CdCuGeO4 (Pmc21)

This crystal was derived from CdZnSnO4 (Pmc21; itself made from Cd2SnO4 by substitution) by replacing Sn by Ge, then replacing Zn by Cu.

PBEsol: plane-wave DFT (VASP), gave the structure
mBJ: DFT with a model potential (VASP), at the PBEsol geometry
MACE-MPA-0: machine-learned potential, relaxed for itself

Computing times, on virtual CPUs of a shared server
Method | k-points | One run
PBEsol (VASP) | 9×5×3 | 3.2 min on 6 CPUs
mBJ (VASP) | 9×5×3 | 15 min on 6 CPUs
MACE-MPA-0 | n/a | under 1 s on 1 CPU
One run is the wall time to compute the 14-atom cell from scratch, at fixed geometry with those k-points, plus any analysis of its bands, orbitals and charges, which differs between methods.

The spins were started parallel, and another order may lie lower.

The crystal is orthorhombic (Pmc21). Its primitive cell in POSCAR format:
CdCuGeO4
1.0
2.8995 0 0
0 5.5498 0
0 0 9.5312
O Cu Cd Ge
8 2 2 2
Direct
0 0.8249 0.7971
0 0.6108 0.1843
0 0.3892 0.6843
0 0.1751 0.2971
0.5 0.0688 0.5286
0.5 0.5086 0.4595
0.5 0.9312 0.0286
0.5 0.4914 0.9595
0.5 0.6334 0.7102
0.5 0.3666 0.2102
0.5 0.8441 0.3259
0.5 0.1559 0.8259
0 0.7139 0.9943
0 0.2861 0.4943

Cd has 6 O at 2.26 to 2.37 Å; Cu has 4 O at 1.98 to 2.00 Å; Ge has 6 O at 1.90 to 1.98 Å.

Property | Method and value
Band gap (eV) | PBEsol gives 0.13, mBJ gives 2.35
Formation energy (eV/atom) | PBEsol gives −1.186, MACE-MPA-0 gives −1.239
Spin moment per atom (μB) | PBEsol gives 0.14, mBJ gives 0.14
Volume per atom (Å³) | PBEsol gives 10.96, MACE-MPA-0 gives 11.53
Bulk modulus (GPa) | MACE-MPA-0 gives 106

The PBEsol gap is so narrow that the bands may be crossed or inverted.

At 0 K, MACE-MPA-0 finds no imaginary vibration in a supercell of 28 atoms.